Relaxed structures: Cd5S3Se2

One point defect at a time was put into Cd5S3Se2: Cd-on-Se antisite (site 1 of 2); Se vacancy (site 2 of 2); Cd vacancy (site 1 of 5). The perfect cell has 30 atoms. Its lattice was held, and the atoms relaxed.

Cd5S3Se2 (Cm), relaxed in r2SCAN (VASP):
{"group": "Cm", "cell": {"a": 7.327, "b": 4.23, "c": 17.464, "beta": 98.04}, "sites": [["Cd", "2a", 0.0022, 0, 0.0064], ["Cd", "2a", 0.0988, 0.5, 0.7965], ["Cd", "2a", 0.2011, 0, 0.6032], ["Cd", "2a", 0.2979, 0.5, 0.3933], ["Cd", "2a", 0.4, 0, 0.2001], ["S", "2a", 0.0498, 0.5, 0.6493], ["S", "2a", 0.2486, 0.5, 0.2461], ["S", "2a", 0.3509, 0, 0.0525], ["Se", "2a", 0.15, 0, 0.4496], ["Se", "2a", 0.4509, 0.5, 0.8528]]}

A neutral Cd-on-Se antisite (site 1 of 2) in Cd5S3Se2 (Cm), 30-atom cell, spin-polarized, relaxed in r2SCAN (VASP):
30
Lattice="6.3454 3.6635 0 -6.3454 3.6635 0 -2.1151 1.2212 17.2924" pbc="T T T"
Cd 2.199 3.621 0.107
Cd 0.078 7.276 0.107
Cd -1.911 3.546 0.422
S -2.032 6.072 0.912
S 2.186 6.051 0.912
S 0.201 2.326 1.048
Cd -2.081 6.111 3.469
Cd 2.128 6.074 3.469
Cd 0.078 2.397 3.583
S -2.088 1.214 4.253
S -4.149 4.838 4.28
S 0.02 4.865 4.253
Cd -2.129 1.24 6.787
Cd -4.22 4.879 6.808
Cd -0.023 4.887 6.787
Se 2.104 3.674 7.726
Se -0.014 7.331 7.726
Se -2.123 3.668 7.781
Cd -2.216 3.722 10.424
Cd 2.054 3.71 10.357
Cd -0.071 7.357 10.357
S -0.079 2.488 11.07
S 2.027 6.14 11.201
S -2.189 6.165 11.201
Cd 0.083 2.395 13.577
Cd 1.873 5.994 13.718
Cd -2.139 6.372 13.718
Se -2.174 1.445 14.73
Se -0.223 4.824 14.73
Cd -4.205 4.87 14.966

A neutral Cd-on-Se antisite (site 1 of 2) in Cd5S3Se2 (Cm), 30-atom cell, spin-polarized, relaxed in PBE (VASP):
30
Lattice="6.4036 3.6971 0 -6.4036 3.6971 0 -2.1345 1.2324 17.4504" pbc="T T T"
Cd 2.174 3.679 0.114
Cd 0.035 7.369 0.114
Cd -2.034 3.639 0.471
S 2.153 6.128 0.934
S -2.096 6.163 0.934
S 0.114 2.399 1.008
Cd 2.131 6.139 3.52
Cd -2.116 6.176 3.52
Cd 0.052 2.435 3.577
S -2.12 1.235 4.292
S -4.221 4.902 4.302
S 0.004 4.916 4.292
Cd -2.141 1.244 6.852
Cd -4.262 4.925 6.86
Cd -0.014 4.929 6.852
Se -2.14 3.7 7.835
Se 2.13 3.702 7.798
Se -0.007 7.396 7.798
Cd -2.183 3.725 10.504
Cd 2.103 3.721 10.459
Cd -0.036 7.409 10.459
S -0.036 2.486 11.213
S -2.175 6.194 11.287
S 2.087 6.181 11.287
Cd 0.037 2.443 13.749
Cd 1.97 6.013 13.819
Cd -2.088 6.379 13.819
Se -2.171 1.387 14.877
Se -0.152 4.883 14.877
Cd -4.214 4.897 15.068

A neutral Se vacancy (site 2 of 2) in Cd5S3Se2 (Cm), 30-atom cell, relaxed in r2SCAN (VASP):
29
Lattice="6.3454 3.6635 0 -6.3454 3.6635 0 -2.1151 1.2212 17.2924" pbc="T T T"
Cd -6.346 3.665 0.121
Cd 2.113 3.664 0.121
Cd -2.116 3.664 0.157
S 0.007 2.438 0.943
S -2.116 6.117 0.94
S 2.105 6.101 0.94
Cd 0.019 2.431 3.534
Cd -2.116 6.129 3.533
Cd 2.095 6.095 3.533
S -2.116 1.258 4.345
S -4.199 4.866 4.345
S -0.033 4.867 4.345
Cd -2.116 1.762 6.923
Cd -3.767 4.617 6.922
Cd -0.469 4.615 6.923
Se -6.347 3.664 7.591
Se 2.114 3.665 7.591
Cd -6.344 3.662 10.204
Cd 2.117 3.663 10.204
Cd -2.112 3.662 10.661
S -2.115 6.128 11.148
S 2.096 6.095 11.148
S 0.024 2.429 11.15
Cd 0.027 2.426 13.737
Cd -2.119 6.125 13.735
Cd 2.096 6.1 13.735
Se -2.114 1.235 14.717
Se -4.215 4.876 14.741
Se -0.011 4.877 14.717

A neutral Cd vacancy (site 1 of 5) in Cd5S3Se2 (Cm), 30-atom cell, spin-polarized, relaxed in r2SCAN (VASP):
29
Lattice="6.3454 3.6635 0 -6.3454 3.6635 0 -2.1151 1.2212 17.2924" pbc="T T T"
Cd -2.117 3.666 0.15
Cd 2.113 3.664 0.15
S -4.217 2.435 0.85
S -0.001 2.456 0.848
S -2.128 6.1 0.848
Cd -4.237 2.446 3.36
Cd 0.002 2.426 3.36
Cd -2.1 6.113 3.36
S -2.114 1.221 4.241
S -4.224 4.885 4.233
S 0.003 4.879 4.233
Cd -2.115 1.221 6.773
Cd -4.227 4.885 6.762
Cd 0.001 4.882 6.762
Se -6.341 3.661 7.78
Se -2.113 3.666 7.785
Se 2.114 3.661 7.785
Cd -6.34 3.661 10.45
Cd -2.116 3.671 10.454
Cd 2.109 3.66 10.454
S -4.223 2.438 11.262
S -0.01 2.437 11.263
S -2.115 6.117 11.263
Cd -4.144 2.392 13.833
Cd -0.094 2.391 13.834
Cd -2.118 6.213 13.834
Se -4.233 4.887 14.723
Se -0.003 4.886 14.723
Se -2.12 1.224 14.995

A neutral Cd vacancy (site 1 of 5) in Cd5S3Se2 (Cm), 30-atom cell, spin-polarized, relaxed in PBE (VASP) (doubtful):
29
Lattice="6.4036 3.6971 0 -6.4036 3.6971 0 -2.1345 1.2324 17.4504" pbc="T T T"
Cd -2.134 3.701 0.206
Cd 2.131 3.695 0.206
S -4.259 2.459 0.867
S -0.002 2.469 0.866
S -2.14 6.161 0.866
Cd -4.274 2.467 3.387
Cd -0.003 2.463 3.384
Cd -2.134 6.165 3.384
S -2.133 1.232 4.28
S -4.274 4.929 4.277
S -0.002 4.934 4.277
Cd -2.137 1.234 6.827
Cd -4.269 4.931 6.822
Cd -0.001 4.929 6.822
Se -6.403 3.697 7.844
Se -2.135 3.699 7.847
Se 2.133 3.696 7.847
Cd -6.399 3.695 10.54
Cd -2.132 3.697 10.542
Cd 2.135 3.695 10.542
S -4.262 2.461 11.354
S -0.001 2.46 11.353
S -2.131 6.165 11.353
Cd -0.079 2.418 13.95
Cd -2.134 6.254 13.95
Cd -4.192 2.42 13.952
Se -4.267 4.93 14.877
Se 0 4.928 14.877
Se -2.133 1.232 15.08
